Relaxed structures: Si7C3

In Si7C3, one Si atom in 21 (site 4 of 7) was replaced by Al, Sb or Bi. All runs used one cell of 30 atoms, in which the atoms and the lattice relaxed.

Si7C3 (Cm), relaxed in PBEsol (our DFT code):
{"group": "Cm", "cell": {"a": 11.302, "b": 3.252, "c": 8.564, "beta": 119.65}, "sites": [["C", "2a", 0.1957, 0, 0.2913], ["C", "2a", 0.4007, 0, 0.8849], ["C", "2a", 0.4083, 0, 0.0748], ["Si", "2a", 0.003, 0, 0.2046], ["Si", "2a", 0.079, 0.5, 0.9112], ["Si", "2a", 0.0968, 0.5, 0.6613], ["Si", "2a", 0.2338, 0, 0.0909], ["Si", "2a", 0.2748, 0.5, 0.4298], ["Si", "2a", 0.3212, 0.5, 0.7406], ["Si", "2a", 0.4868, 0.5, 0.4606]]}

Si7C3 (Cm), relaxed in SG4 (VASP):
{"group": "Cm", "cell": {"a": 11.317, "b": 3.177, "c": 8.606, "beta": 119.77}, "sites": [["C", "2a", 0.1943, 0, 0.2907], ["C", "2a", 0.4009, 0, 0.8853], ["C", "2a", 0.408, 0, 0.0729], ["Si", "2a", 0.0031, 0, 0.2033], ["Si", "2a", 0.0784, 0.5, 0.9112], ["Si", "2a", 0.0983, 0.5, 0.6643], ["Si", "2a", 0.2378, 0, 0.0964], ["Si", "2a", 0.2735, 0.5, 0.4309], ["Si", "2a", 0.3222, 0.5, 0.7396], ["Si", "2a", 0.4835, 0.5, 0.4553]]}

Si7C3 (Cm), relaxed in HSE06 (our DFT code):
{"group": "Cm", "cell": {"a": 11.266, "b": 3.328, "c": 8.479, "beta": 119.55}, "sites": [["C", "2a", 0.1964, 0, 0.2925], ["C", "2a", 0.401, 0, 0.8832], ["C", "2a", 0.4084, 0, 0.0767], ["Si", "2a", 0.0025, 0, 0.2049], ["Si", "2a", 0.0822, 0.5, 0.9153], ["Si", "2a", 0.0958, 0.5, 0.659], ["Si", "2a", 0.2279, 0, 0.0837], ["Si", "2a", 0.276, 0.5, 0.4282], ["Si", "2a", 0.3205, 0.5, 0.7414], ["Si", "2a", 0.4894, 0.5, 0.4652]]}

Si7C3 (Cm), relaxed in LDA (CP2K):
{"group": "Cm", "cell": {"a": 11.187, "b": 3.252, "c": 8.466, "beta": 119.45}, "sites": [["C", "2a", 0.196, 0, 0.2915], ["C", "2a", 0.4009, 0, 0.8847], ["C", "2a", 0.4082, 0, 0.0758], ["Si", "2a", 0.0028, 0, 0.2054], ["Si", "2a", 0.08, 0.5, 0.9118], ["Si", "2a", 0.0966, 0.5, 0.6602], ["Si", "2a", 0.231, 0, 0.0877], ["Si", "2a", 0.2754, 0.5, 0.4292], ["Si", "2a", 0.3209, 0.5, 0.7408], ["Si", "2a", 0.4881, 0.5, 0.4629]]}

Al substituting for Si (site 4 of 7) in Si7C3 (Cm), 1 in 21, relaxed in r2SCAN (our DFT code):
30
Lattice="5.6653 -4.9573 -0.0103 5.6653 4.9573 -0.0103 -4.1329 0 7.4909" pbc="T T T"
Si 4.398 -3.284 0.665
Si 4.419 0 0.673
Si 4.398 3.284 0.665
C 6.282 -3.223 0.811
C 6.282 3.223 0.811
C 6.328 0 0.851
Si 6.635 -1.649 1.902
Al 0.908 0 1.914
Si 6.635 1.649 1.902
Si 3.179 0 2.53
Si 3.16 -3.313 2.553
Si 3.16 3.313 2.553
Si 3.586 -1.642 3.985
Si -2.069 0 4.028
Si 3.586 1.642 3.985
Si 5.836 -1.667 4.279
Si 0.194 0 4.322
Si 5.836 1.667 4.279
C 6.174 0 5.295
C 0.511 -1.66 5.353
C 0.511 1.66 5.353
Si 2.359 -1.649 5.922
Si 8.009 0 5.918
Si 2.359 1.649 5.922
Si 4.969 0 6.844
C 2.884 -3.29 6.868
Si -0.729 -1.648 6.864
C 2.911 0 6.894
Si -0.729 1.648 6.864
C 2.884 3.29 6.868

Al substituting for Si (site 4 of 7) in Si7C3 (Cm), 1 in 21, relaxed in PBEsol (our DFT code):
30
Lattice="5.6564 -4.8746 -0.0139 5.6564 4.8746 -0.0139 -4.1311 0 7.5229" pbc="T T T"
Si 4.399 -3.223 0.664
Si 4.431 0 0.678
Si 4.399 3.223 0.664
C 6.28 -3.167 0.79
C 6.336 0 0.84
C 6.28 3.167 0.79
Si 6.611 -1.623 1.905
Al 0.867 0 1.921
Si 6.611 1.623 1.905
Si 3.156 0 2.514
Si 3.156 -3.258 2.551
Si 3.156 3.258 2.551
Si 3.586 -1.607 4.03
Si 3.586 1.607 4.03
Si -2.053 0 4.08
Si 5.847 -1.641 4.288
Si 0.22 0 4.34
Si 5.847 1.641 4.288
C 6.165 0 5.311
C 0.51 -1.632 5.378
C 0.51 1.632 5.378
Si 2.346 -1.619 5.958
Si 7.983 0 5.95
Si 2.346 1.619 5.958
Si 4.934 0 6.835
C 2.868 -3.238 6.907
Si -0.758 -1.613 6.861
C 2.898 0 6.938
Si -0.758 1.613 6.861
C 2.868 3.238 6.907

Al substituting for Si (site 4 of 7) in Si7C3 (Cm), 1 in 21, relaxed in SG4 (VASP):
30
Lattice="5.6411 -4.8162 -0.0186 5.6411 4.8162 -0.0186 -4.1261 0 7.5339" pbc="T T T"
Si 4.389 -3.181 0.656
Si 4.425 0 0.675
Si 4.389 3.181 0.656
C 6.264 -3.129 0.778
C 6.323 0 0.834
C 6.264 3.129 0.778
Si 6.582 -1.606 1.904
Al 0.838 0 1.924
Si 6.582 1.606 1.904
Si 3.148 -3.219 2.54
Si 3.135 0 2.501
Si 3.148 3.219 2.54
Si 3.577 -1.584 4.05
Si -2.044 0 4.105
Si 3.577 1.584 4.05
Si 5.84 -1.622 4.286
Si 0.231 0 4.346
Si 5.84 1.622 4.286
C 6.149 0 5.311
C 0.509 -1.613 5.386
C 0.509 1.613 5.386
Si 2.332 -1.598 5.971
Si 7.953 0 5.956
Si 2.332 1.598 5.971
Si 4.906 0 6.82
C 2.855 -3.201 6.916
Si -0.773 -1.588 6.85
Si -0.773 1.588 6.85
C 2.855 3.201 6.916
C 2.885 0 6.951

Al substituting for Si (site 4 of 7) in Si7C3 (Cm), 1 in 21, relaxed in HSE06 (our DFT code):
30
Lattice="5.6483 -4.9378 -0.0068 5.6483 4.9378 -0.0068 -4.1159 0 7.4762" pbc="T T T"
Si 4.389 -3.268 0.664
Si 4.416 0 0.672
Si 4.389 3.268 0.664
C 6.267 -3.207 0.806
C 6.317 0 0.85
C 6.267 3.207 0.806
Si 6.618 -1.642 1.899
Al 0.905 0 1.909
Si 6.618 1.642 1.899
Si 3.174 0 2.523
Si 3.157 -3.3 2.553
Si 3.157 3.3 2.553
Si 3.576 -1.633 3.986
Si -2.06 0 4.028
Si 3.576 1.633 3.986
Si 5.824 -1.661 4.276
Si 0.2 0 4.318
Si 5.824 1.661 4.276
C 0.511 -1.654 5.346
C 6.156 0 5.289
C 0.511 1.654 5.346
Si 2.351 -1.642 5.921
Si 7.983 0 5.921
Si 2.351 1.642 5.921
Si -0.733 -1.64 6.844
Si 4.95 0 6.828
Si -0.733 1.64 6.844
C 2.878 -3.278 6.862
C 2.907 0 6.89
C 2.878 3.278 6.862

Sb substituting for Si (site 4 of 7) in Si7C3 (Cm), 1 in 21, relaxed in r2SCAN (our DFT code):
30
Lattice="5.6228 -5.139 -0.0328 5.6228 5.139 -0.0328 -4.1316 0 7.4823" pbc="T T T"
Si 4.337 -3.389 0.593
Si 4.337 0 0.575
Si 4.337 3.389 0.593
C 6.231 -3.147 0.703
C 6.231 3.147 0.703
C 6.259 0 0.818
Si 6.602 -1.638 1.846
Si 6.602 1.638 1.846
Sb 0.859 0 1.974
Si 3.168 -3.443 2.539
Si 3.168 3.443 2.539
Si 3.278 0 2.569
Si 3.526 -1.732 3.954
Si -2.113 0 4.017
Si 3.526 1.732 3.954
Si 5.781 -1.715 4.235
Si 5.781 1.715 4.235
Si 0.104 0 4.478
C 6.092 0 5.242
C 0.482 -1.724 5.33
C 0.482 1.724 5.33
Si 2.323 -1.695 5.91
Si 7.918 0 5.9
Si 2.323 1.695 5.91
C 2.837 -3.367 6.817
Si 4.944 0 6.834
C 2.837 3.367 6.817
Si -0.752 -1.725 6.87
C 2.865 0 6.857
Si -0.752 1.725 6.87

Sb substituting for Si (site 4 of 7) in Si7C3 (Cm), 1 in 21, relaxed in PBEsol (our DFT code):
30
Lattice="5.5947 -5.091 -0.03 5.5947 5.091 -0.03 -4.107 0 7.4984" pbc="T T T"
Si 4.335 -3.344 0.606
Si 4.34 0 0.589
Si 4.335 3.344 0.606
C 6.212 -3.073 0.671
C 6.212 3.073 0.671
C 6.25 0 0.822
Si 6.575 -1.619 1.85
Si 6.575 1.619 1.85
Sb 0.794 0 1.96
Si 3.17 -3.411 2.552
Si 3.23 0 2.551
Si 3.17 3.411 2.552
Si 3.504 -1.7 3.982
Si 3.504 1.7 3.982
Si -2.099 0 4.056
Si 5.769 -1.695 4.252
Si 5.769 1.695 4.252
Si 0.127 0 4.493
C 0.478 -1.718 5.347
C 6.064 0 5.267
C 0.478 1.718 5.347
Si 2.307 -1.676 5.943
Si 7.879 0 5.945
Si 2.307 1.676 5.943
C 2.827 -3.337 6.834
Si 4.901 0 6.836
C 2.827 3.337 6.834
Si -0.767 -1.704 6.857
C 2.849 0 6.894
Si -0.767 1.704 6.857

Sb substituting for Si (site 4 of 7) in Si7C3 (Cm), 1 in 21, relaxed in SG4 (VASP):
30
Lattice="5.5718 -5.0393 -0.0357 5.5718 5.0393 -0.0357 -4.0977 0 7.515" pbc="T T T"
Si 4.316 -3.312 0.603
Si 4.335 0 0.585
Si 4.316 3.312 0.603
C 6.191 -3.064 0.666
C 6.191 3.064 0.666
C 6.235 0 0.81
Si 6.54 -1.609 1.848
Si 6.54 1.609 1.848
Sb 0.785 0 1.979
Si 3.159 -3.375 2.547
Si 3.234 0 2.544
Si 3.159 3.375 2.547
Si 3.481 -1.683 3.996
Si 3.481 1.683 3.996
Si -2.098 0 4.071
Si 5.746 -1.679 4.252
Si 5.746 1.679 4.252
Si 0.125 0 4.516
C 6.03 0 5.267
C 0.469 -1.706 5.36
C 0.469 1.706 5.36
Si 7.835 0 5.941
Si 2.29 -1.661 5.955
Si 2.29 1.661 5.955
C 2.808 -3.317 6.844
Si 4.861 0 6.822
C 2.808 3.317 6.844
Si -0.78 -1.683 6.855
C 2.833 0 6.904
Si -0.78 1.683 6.855

Sb substituting for Si (site 4 of 7) in Si7C3 (Cm), 1 in 21, relaxed in HSE06 (our DFT code):
30
Lattice="5.606 -5.1261 -0.0357 5.606 5.1261 -0.0357 -4.1232 0 7.4576" pbc="T T T"
Si 4.319 -3.385 0.576
Si 4.33 0 0.558
Si 4.319 3.385 0.576
C 6.214 -3.179 0.711
C 6.214 3.179 0.711
C 6.244 0 0.807
Si 6.576 -1.639 1.836
Si 6.576 1.639 1.836
Sb 0.875 0 1.966
Si 3.159 -3.432 2.526
Si 3.159 3.432 2.526
Si 3.288 0 2.561
Si 3.511 -1.731 3.946
Si 3.511 1.731 3.946
Si -2.116 0 4.003
Si 5.765 -1.712 4.218
Si 5.765 1.712 4.218
Si 0.097 0 4.465
C 6.069 0 5.212
C 0.479 -1.719 5.301
C 0.479 1.719 5.301
Si 2.31 -1.692 5.899
Si 7.884 0 5.877
Si 2.31 1.692 5.899
C 2.821 -3.371 6.796
Si -0.756 -1.717 6.842
C 2.852 0 6.836
Si 4.919 0 6.799
Si -0.756 1.717 6.842
C 2.821 3.371 6.796

Sb substituting for Si (site 4 of 7) in Si7C3 (Cm), 1 in 21, relaxed in LDA (CP2K):
30
Lattice="5.5499 -5.0427 -0.0307 5.5499 5.0427 -0.0307 -4.0753 0 7.4604" pbc="T T T"
Si 4.287 -3.323 0.6
Si 4.293 0 0.582
Si 4.287 3.323 0.6
C 6.157 -3.085 0.678
C 6.157 3.085 0.678
C 6.192 0 0.803
Si 6.512 -1.612 1.837
Si 6.512 1.612 1.837
Sb 0.838 0 1.996
Si 3.133 -3.376 2.528
Si 3.133 3.376 2.528
Si 3.249 0 2.556
Si 3.478 -1.699 3.955
Si -2.092 0 4.011
Si 3.478 1.699 3.955
Si 5.718 -1.684 4.231
Si 5.718 1.684 4.231
Si 0.104 0 4.485
C 6.01 0 5.238
C 0.473 -1.696 5.325
C 0.473 1.696 5.325
Si 2.293 -1.662 5.897
Si 7.817 0 5.885
Si 2.293 1.662 5.897
C 2.804 -3.313 6.801
Si -0.753 -1.691 6.834
C 2.831 0 6.848
Si 4.864 0 6.801
Si -0.753 1.691 6.834
C 2.804 3.313 6.801

Bi substituting for Si (site 4 of 7) in Si7C3 (Cm), 1 in 21, relaxed in r2SCAN (our DFT code):
30
Lattice="5.6261 -5.1368 -0.0198 5.6261 5.1368 -0.0198 -4.1162 0 7.5315" pbc="T T T"
Si 4.346 -3.364 0.616
C 6.214 -3.044 0.647
Si 4.357 0 0.613
C 6.214 3.044 0.647
Si 4.346 3.364 0.616
C 6.278 0 0.836
Si 6.617 -1.631 1.855
Si 6.617 1.631 1.855
Bi 0.849 0 1.993
Si 3.178 -3.438 2.568
Si 3.344 0 2.619
Si 3.178 3.438 2.568
Si 3.539 -1.735 4.003
Si -2.097 0 4.044
Si 3.539 1.735 4.003
Si 5.794 -1.723 4.297
Si 5.794 1.723 4.297
Si 0.119 0 4.559
C 6.103 0 5.311
C 0.489 -1.723 5.409
C 0.489 1.723 5.409
Si 2.334 -1.688 5.964
Si 7.935 0 5.955
Si 2.334 1.688 5.964
C 2.852 -3.357 6.853
Si -0.759 -1.717 6.923
C 2.893 0 6.923
Si 4.963 0 6.904
Si -0.759 1.717 6.923
C 2.852 3.357 6.853

Bi substituting for Si (site 4 of 7) in Si7C3 (Cm), 1 in 21, relaxed in PBEsol (our DFT code):
30
Lattice="5.6056 -5.0957 -0.0138 5.6056 5.0957 -0.0138 -4.0932 0 7.5229" pbc="T T T"
Si 4.344 -3.313 0.625
C 6.19 -2.96 0.595
Si 4.377 0 0.632
C 6.19 2.96 0.595
Si 4.344 3.313 0.625
C 6.286 0 0.859
Si 6.599 -1.624 1.863
Bi 0.801 0 1.949
Si 6.599 1.624 1.863
Si 3.181 -3.397 2.58
Si 3.305 0 2.603
Si 3.181 3.397 2.58
Si 3.524 -1.702 4.036
Si 3.524 1.702 4.036
Si -2.077 0 4.057
Si 5.792 -1.706 4.305
Si 5.792 1.706 4.305
Si 0.153 0 4.535
C 6.091 0 5.325
C 0.489 -1.715 5.405
C 0.489 1.715 5.405
Si 2.317 -1.671 6.001
Si 7.916 0 5.983
Si 2.317 1.671 6.001
C 2.851 -3.347 6.842
C 2.851 3.347 6.842
Si -0.773 -1.684 6.886
Si 4.931 0 6.896
Si -0.773 1.684 6.886
C 2.888 0 6.955

Bi substituting for Si (site 4 of 7) in Si7C3 (Cm), 1 in 21, relaxed in SG4 (VASP):
30
Lattice="5.5865 -5.0677 -0.0134 5.5865 5.0677 -0.0134 -4.0788 0 7.5024" pbc="T T T"
Si 4.327 -3.286 0.62
C 6.166 -2.926 0.573
Si 4.377 0 0.634
C 6.166 2.926 0.573
Si 4.327 3.286 0.62
C 6.277 0 0.87
Si 6.575 -1.62 1.862
Bi 0.784 0 1.933
Si 6.575 1.62 1.862
Si 3.175 -3.37 2.576
Si 3.291 0 2.591
Si 3.175 3.37 2.576
Si 3.51 -1.685 4.043
Si -2.064 0 4.05
Si 3.51 1.685 4.043
Si 5.779 -1.698 4.293
Si 5.779 1.698 4.293
Si 0.167 0 4.522
C 6.071 0 5.307
C 0.489 -1.708 5.389
C 0.489 1.708 5.389
Si 2.304 -1.661 6.004
Si 7.886 0 5.967
Si 2.304 1.661 6.004
C 2.843 -3.341 6.817
C 2.843 3.341 6.817
Si -0.78 -1.665 6.854
C 2.88 0 6.95
Si 4.908 0 6.87
Si -0.78 1.665 6.854

Bi substituting for Si (site 4 of 7) in Si7C3 (Cm), 1 in 21, relaxed in HSE06 (our DFT code):
30
Lattice="5.6091 -5.1244 -0.0224 5.6091 5.1244 -0.0224 -4.1073 0 7.5028" pbc="T T T"
Si 4.33 -3.36 0.602
Si 4.349 0 0.59
Si 4.33 3.36 0.602
C 6.2 -3.064 0.656
C 6.2 3.064 0.656
C 6.263 0 0.824
Si 6.594 -1.627 1.846
Si 6.594 1.627 1.846
Bi 0.85 0 1.987
Si 3.171 -3.43 2.555
Si 3.34 0 2.599
Si 3.171 3.43 2.555
Si 3.524 -1.729 3.988
Si -2.097 0 4.033
Si 3.524 1.729 3.988
Si 5.778 -1.718 4.276
Si 5.778 1.718 4.276
Si 0.115 0 4.546
C 6.08 0 5.279
C 0.487 -1.722 5.379
C 0.487 1.722 5.379
Si 2.322 -1.686 5.947
Si 7.901 0 5.935
Si 2.322 1.686 5.947
C 2.837 -3.358 6.829
C 2.837 3.358 6.829
Si -0.762 -1.714 6.892
C 2.881 0 6.898
Si 4.942 0 6.869
Si -0.762 1.714 6.892
